AlW2Mo (C2/m)

This crystal was built from TaW2Mo (C2/m; itself made from Mo by substitution) by replacing Ta by Al.

Method
We optimised the atoms and lattice with plane-wave PBE in VASP, keeping the symmetry. For comparison we relaxed it with the machine-learned potential SevenNet-l3i5 and r2SCAN (VASP).

Computing times, on virtual CPUs of a shared server
Method | k-points | One run
PBE (VASP) | 8×8×13 | 76 s on 1 CPU
r2SCAN (VASP) | 8×8×13 | 2.9 min on 2 CPUs
SevenNet-l3i5 | n/a | under 1 s on 1 CPU
One run is the wall time to compute the 4-atom cell from scratch, at fixed geometry with those k-points, plus any analysis of its bands, orbitals and charges, which differs between methods.

The density of states is a broadened average over interpolated bands, and can be 20% or more from the value at the Fermi level itself. The Fermi velocity is from interpolated bands, which at times puts it 10 to 20% too low.

Structure
Monoclinic, C2/m (No. 12), with a = 5.442 Å, b = 8.953 Å, c = 2.747 Å, β = 109.9°
Mo 2d (0, 1/2, 1/2)
Al 2c (0, 0, 1/2)
W 4e (1/4, 1/4, 0)

Properties
Formation energy (eV/atom): PBE gives 0.038, SevenNet-l3i5 gives −0.010
Volume per atom (Å³): PBE gives 15.73, SevenNet-l3i5 gives 15.95, r2SCAN gives 15.53
Bulk modulus (GPa): SevenNet-l3i5 gives 239
Density of states at E_F (states/eV per atom): PBE gives 0.73, r2SCAN gives 0.66
Mean Fermi velocity (10⁵ m/s): PBE gives 4.2, r2SCAN gives 4.5

It has no band gap in PBE, and the states at the Fermi level are mainly W d and Mo d.

Stability
At 0 K, SevenNet-l3i5 finds no imaginary vibration in a supercell of 64 atoms. In PBE it is unstable against its elements.